MgZr2Pt4Zn (R3m)

This crystal was built from MgHf2Pt4Zn (R-3m) by replacing Hf by Zr, then rearranging the Zn and Zr atoms into a pattern of space group R3m.

The geometry is from r2SCAN (our DFT code, 500 eV cutoff) under symmetry constraints. Single-point runs followed with the hybrid HSE06 (our DFT code). Values from PBEsol (our DFT code) follow a separate relaxation.

Computing times, on virtual CPUs of a shared AMD EPYC server
Method | k-points | One run
r2SCAN (our DFT code) | 8×8×8 | 2.6 min on 2 CPUs
r2SCAN (VASP) | 8×8×8 | not given
PBEsol (our DFT code) | 8×8×8 | 92 s on 2 CPUs
r2SCAN-L (VASP) | 8×8×8 | not given
r2SCAN+SOC (our DFT code) | 8×8×8 | 2.5 min on 8 CPUs
HSEsol (our DFT code) | 8×8×8 | 2.6 min on 16 CPUs
HSE06 (our DFT code) | 8×8×8 | 2.6 min on 16 CPUs
One run is the wall time to compute the 16-atom cell from scratch, at fixed geometry with those k-points, plus any analysis of its bands, orbitals and charges, which differs between methods.

A machine-learned potential finds that this structure, once disturbed, distorts and gains at least 13 meV per atom. HSE06 tends to make a metal's bands too wide and its moments too large, so a GGA is often nearer to measurement. The density of states is a broadened average over interpolated bands, and can be 20% or more from the value at the Fermi level itself.

data_MgZr2Pt4Zn
_symmetry_space_group_name_H-M 'R3m'
_symmetry_Int_Tables_number 160
_cell_length_a 4.571
_cell_length_b 4.571
_cell_length_c 45.402
_cell_angle_alpha 90
_cell_angle_beta 90
_cell_angle_gamma 120
loop_
_atom_site_label
_atom_site_fract_x
_atom_site_fract_y
_atom_site_fract_z
Mg1 0 0 0.9967
Mg2 0 0 0.5042
Zn1 0 0 0.2483
Zr1 0 0 0.7526
Zn2 0 0 0.8767
Zr2 0 0 0.3697
Zr3 0 0 0.6218
Zr4 0 0 0.1308
Pt1 0 0 0.9336
Pt2 0 0 0.4307
Pt3 0 0 0.5631
Pt4 0 0 0.0638
Pt5 0 0 0.3066
Pt6 0 0 0.8197
Pt7 0 0 0.1908
Pt8 0 0 0.691

At 0 K, the machine-learned potential SevenNet-0 finds it unstable, with imaginary vibration at the zone centre (down to 36i cm⁻¹). In r2SCAN another ordering, of space group R-3m, lies 61 meV/atom lower.

Property | Method and value
Formation energy (eV/atom) | r2SCAN gives −0.907, PBEsol gives −0.821
Volume per atom (Å³) | r2SCAN gives 17.12, PBEsol gives 16.78
Density of states within 0.4 eV of E_F (states/eV per atom) | r2SCAN gives 0.48, HSE06 gives 0.39, PBEsol gives 0.54

It has no band gap in r2SCAN, and the states at the Fermi level are mainly Zr d and Pt d. It has none in HSEsol or HSE06 either.